Computed properties of InSeBr (P21/m)

InSeBr was modelled from BiSeBr (P63mc) by replacing Bi by In, then relaxing it anew from a structure of space group P21/m.

r2SCAN+D3(BJ): meta-GGA DFT (VASP), gave the structure
rev-vdW-DF2: plane-wave DFT (VASP), relaxed for itself

Computing times, on virtual CPUs of a shared Intel Xeon server
Method | k-points | One run
r2SCAN+D3(BJ) (VASP) | 4×7×4 | 3.6 min on 1 CPU
rev-vdW-DF2 (VASP) | 4×7×4 | 90 s on 1 CPU
SCAN (VASP) | 4×7×4 | 6.5 min on 1 CPU
RPA@r2SCAN (VASP) | n/a | 56 min on 16 CPUs
One run is the wall time to compute the 6-atom cell from scratch, at fixed geometry with those k-points, plus any analysis of its bands, orbitals and charges, which differs between methods. The RPA's time for a cell covers about twenty starts of its program, on the primitive cell and several k-meshes, which count as one run.

The formation energy's elemental references include the Br2 molecule.

Property | Method and value
Band gap (eV) | r2SCAN+D3(BJ) gives 1.73, rev-vdW-DF2 gives 0.98
Formation energy (eV/atom) | r2SCAN+D3(BJ) gives −0.916, rev-vdW-DF2 gives −0.750
Volume per atom (Å³) | r2SCAN+D3(BJ) gives 28.36, rev-vdW-DF2 gives 28.43
Bulk modulus (GPa) | rev-vdW-DF2 gives 23

In r2SCAN+D3(BJ) the gap is indirect; the valence edge is mainly Se p. The hybrid HSE06+D3 in the program VASP has no result, as it relaxes the crystal to another structure. The hybrid LC-ωPBE in the program VASP has no result, as it failed a test of convergence.

At 0 K, rev-vdW-DF2 finds no imaginary vibration at the zone centre. In r2SCAN+D3(BJ) another structure, of space group P63mc, lies 9 meV/atom lower. The RPA's numerical error is about 5 meV per atom in a crystal with a clear gap and 15 in one without, or at times three times that, so it doesn't resolve smaller differences. In RPA@r2SCAN (VASP), at the r2SCAN+D3(BJ) geometry, this crystal's formation energy from the elements is −0.840 eV/atom, and another structure, of space group P63mc, lies 12 meV/atom lower.

data_InSeBr
_symmetry_space_group_name_H-M 'P21/m'
_symmetry_Int_Tables_number 11
_cell_length_a 6.31
_cell_length_b 4.015
_cell_length_c 6.72
_cell_angle_alpha 90
_cell_angle_beta 92.14
_cell_angle_gamma 90
loop_
_atom_site_label
_atom_site_fract_x
_atom_site_fract_y
_atom_site_fract_z
Se1 0.2619 0.25 0.0746
Br1 0.7639 0.25 0.4171
In1 0.0388 0.75 0.2172